Relaxed structures: ZrTi2NiSi4

Biaxial strain was applied to ZrTi2NiSi4 in the (001) plane. Positive strain is tensile. Indices refer to the conventional cell of the ordered crystal (Pm). The atoms and the rest of the lattice relaxed, so that the only stress is the imposed one.

ZrTi2NiSi4 (Pm), relaxed in PBEsol (VASP):
{"group": "Pm", "cell": {"a": 4.932, "b": 3.712, "c": 6.677, "beta": 99.81}, "sites": [["Ni", "1b", 0.0459, 0.5, 0.93], ["Si", "1a", 0.2093, 0, 0.5245], ["Si", "1a", 0.2952, 0, 0.0034], ["Si", "1b", 0.5799, 0.5, 0.9439], ["Si", "1b", 0.9074, 0.5, 0.4487], ["Ti", "1a", 0.8465, 0, 0.1738], ["Ti", "1b", 0.3886, 0.5, 0.2933], ["Zr", "1a", 0.7272, 0, 0.6824]]}

ZrTi2NiSi4 (Pm), relaxed in TPSS (VASP):
{"group": "Pm", "cell": {"a": 4.944, "b": 3.715, "c": 6.717, "beta": 99.72}, "sites": [["Ni", "1b", 0.0459, 0.5, 0.9313], ["Si", "1a", 0.208, 0, 0.5241], ["Si", "1a", 0.2971, 0, 0.005], ["Si", "1b", 0.5773, 0.5, 0.943], ["Si", "1b", 0.9088, 0.5, 0.448], ["Ti", "1a", 0.8465, 0, 0.1731], ["Ti", "1b", 0.3893, 0.5, 0.2932], ["Zr", "1a", 0.7271, 0, 0.6824]]}

ZrTi2NiSi4 (Pm), relaxed in LDA (CP2K):
{"group": "Pm", "cell": {"a": 4.885, "b": 3.661, "c": 6.687, "beta": 100.03}, "sites": [["Ni", "1b", 0.0431, 0.5, 0.9361], ["Si", "1a", 0.2117, 0, 0.5221], ["Si", "1a", 0.2933, 0, 0.0052], ["Si", "1b", 0.5776, 0.5, 0.9419], ["Si", "1b", 0.9074, 0.5, 0.4467], ["Ti", "1a", 0.8454, 0, 0.1729], ["Ti", "1b", 0.3898, 0.5, 0.2927], ["Zr", "1a", 0.7318, 0, 0.6825]]}

ZrTi2NiSi4 (Pm), -1.2% biaxial strain in the (001) plane, relaxed in PBEsol (VASP):
{"group": "Pm", "cell": {"a": 4.873, "b": 3.668, "c": 6.814, "beta": 99.2}, "sites": [["Ni", "1b", 0.048, 0.5, 0.9318], ["Si", "1a", 0.2078, 0, 0.5206], ["Si", "1a", 0.2986, 0, 0.0093], ["Si", "1b", 0.5809, 0.5, 0.9441], ["Si", "1b", 0.903, 0.5, 0.446], ["Ti", "1a", 0.8476, 0, 0.174], ["Ti", "1b", 0.3878, 0.5, 0.2914], ["Zr", "1a", 0.7262, 0, 0.6827]]}

ZrTi2NiSi4 (Pm), -1.2% biaxial strain in the (001) plane, relaxed in LDA (CP2K):
{"group": "Pm", "cell": {"a": 4.826, "b": 3.616, "c": 6.835, "beta": 99.9}, "sites": [["Ni", "1b", 0.0416, 0.5, 0.9396], ["Si", "1a", 0.2136, 0, 0.5184], ["Si", "1a", 0.2942, 0, 0.0117], ["Si", "1b", 0.5737, 0.5, 0.9395], ["Si", "1b", 0.9058, 0.5, 0.4438], ["Ti", "1a", 0.8445, 0, 0.1729], ["Ti", "1b", 0.39, 0.5, 0.2911], ["Zr", "1a", 0.7365, 0, 0.6829]]}

ZrTi2NiSi4 (Pm), -2.4% biaxial strain in the (001) plane, relaxed in PBEsol (VASP):
{"group": "Pm", "cell": {"a": 4.814, "b": 3.623, "c": 6.951, "beta": 98.09}, "sites": [["Ni", "1b", 0.0546, 0.5, 0.9299], ["Si", "1a", 0.203, 0, 0.5171], ["Si", "1a", 0.3044, 0, 0.0153], ["Si", "1b", 0.5877, 0.5, 0.947], ["Si", "1b", 0.8953, 0.5, 0.4438], ["Ti", "1a", 0.8506, 0, 0.175], ["Ti", "1b", 0.3853, 0.5, 0.2889], ["Zr", "1a", 0.7192, 0, 0.6831]]}

ZrTi2NiSi4 (Pm), -2.4% biaxial strain in the (001) plane, relaxed in LDA (CP2K):
{"group": "Pm", "cell": {"a": 4.767, "b": 3.572, "c": 7.052, "beta": 101.4}, "sites": [["Ni", "1b", 0.029, 0.5, 0.9476], ["Si", "1a", 0.2269, 0, 0.5158], ["Si", "1a", 0.2881, 0, 0.0221], ["Si", "1b", 0.5524, 0.5, 0.9278], ["Si", "1b", 0.9122, 0.5, 0.4399], ["Ti", "1a", 0.8385, 0, 0.1726], ["Ti", "1b", 0.3919, 0.5, 0.2909], ["Zr", "1a", 0.761, 0, 0.6833]]}

ZrTi2NiSi4 (Pm), -3.6% biaxial strain in the (001) plane, relaxed in PBEsol (VASP):
{"group": "Pm", "cell": {"a": 4.757, "b": 3.579, "c": 7.226, "beta": 101.73}, "sites": [["Ni", "1b", 0.0261, 0.5, 0.9469], ["Si", "1a", 0.2315, 0, 0.5151], ["Si", "1a", 0.2882, 0, 0.0271], ["Si", "1b", 0.544, 0.5, 0.9239], ["Si", "1b", 0.9131, 0.5, 0.4393], ["Ti", "1a", 0.8381, 0, 0.1736], ["Ti", "1b", 0.39, 0.5, 0.2903], ["Zr", "1a", 0.7689, 0, 0.6838]]}

ZrTi2NiSi4 (Pm), -3.6% biaxial strain in the (001) plane, relaxed in TPSS (VASP):
{"group": "Pm", "cell": {"a": 4.769, "b": 3.58, "c": 7.26, "beta": 101.61}, "sites": [["Ni", "1b", 0.0261, 0.5, 0.9478], ["Si", "1a", 0.2301, 0, 0.5144], ["Si", "1a", 0.2899, 0, 0.0266], ["Si", "1b", 0.5433, 0.5, 0.9247], ["Si", "1b", 0.9136, 0.5, 0.4392], ["Ti", "1a", 0.8389, 0, 0.1735], ["Ti", "1b", 0.3901, 0.5, 0.2895], ["Zr", "1a", 0.768, 0, 0.6842]]}

ZrTi2NiSi4 (Pm), -3.6% biaxial strain in the (001) plane, relaxed in LDA (CP2K):
{"group": "Pm", "cell": {"a": 4.714, "b": 3.529, "c": 7.243, "beta": 102.58}, "sites": [["Ni", "1b", 0.0199, 0.5, 0.9492], ["Si", "1a", 0.2372, 0, 0.5158], ["Si", "1a", 0.2864, 0, 0.031], ["Si", "1b", 0.5343, 0.5, 0.9186], ["Si", "1b", 0.9152, 0.5, 0.4373], ["Ti", "1a", 0.8371, 0, 0.1725], ["Ti", "1b", 0.3902, 0.5, 0.2915], ["Zr", "1a", 0.7797, 0, 0.6842]]}

ZrTi2NiSi4 (Pm), -3.6% biaxial strain in the (001) plane, other dimensions held, relaxed in PBEsol (VASP):
{"group": "Pm", "cell": {"a": 4.755, "b": 3.579, "c": 6.67, "beta": 99.46}, "sites": [["Ni", "1b", 0.0485, 0.5, 0.9212], ["Si", "1a", 0.2096, 0, 0.5254], ["Si", "1a", 0.2989, 0, 0.0097], ["Si", "1b", 0.5799, 0.5, 0.944], ["Si", "1b", 0.9023, 0.5, 0.4473], ["Ti", "1a", 0.8486, 0, 0.176], ["Ti", "1b", 0.3859, 0.5, 0.2928], ["Zr", "1a", 0.7262, 0, 0.6836]]}

ZrTi2NiSi4 (Pm), -3.6% biaxial strain in the (001) plane, other dimensions held, relaxed in LDA (CP2K):
{"group": "Pm", "cell": {"a": 4.709, "b": 3.529, "c": 6.681, "beta": 99.69}, "sites": [["Ni", "1b", 0.0444, 0.5, 0.9275], ["Si", "1a", 0.2133, 0, 0.523], ["Si", "1a", 0.2968, 0, 0.0123], ["Si", "1b", 0.5748, 0.5, 0.9409], ["Si", "1b", 0.9038, 0.5, 0.4452], ["Ti", "1a", 0.8466, 0, 0.175], ["Ti", "1b", 0.3878, 0.5, 0.2926], ["Zr", "1a", 0.7326, 0, 0.6836]]}
